Relaxed structures: Ba2ZrTiO6

In Ba2ZrTiO6, a fraction x of the Ba atoms was replaced by Sr. Every composition used one cell of 10 atoms with 2 of these sites, and the atoms and the lattice relaxed.

BaSrZrTiO6 (Pmm2), relaxed in PBE (VASP):
{"group": "Pmm2", "cell": {"a": 5.755, "b": 5.762, "c": 4.21}, "sites": [["Ba", "1c", 0.5, 0, 0.9921], ["O", "1a", 0, 0, 0.0086], ["O", "1d", 0.5, 0.5, 0.0347], ["O", "4i", 0.2552, 0.2607, 0.521], ["Sr", "1b", 0, 0.5, 0.9581], ["Ti", "1d", 0.5, 0.5, 0.4639], ["Zr", "1a", 0, 0, 0.4989]]}
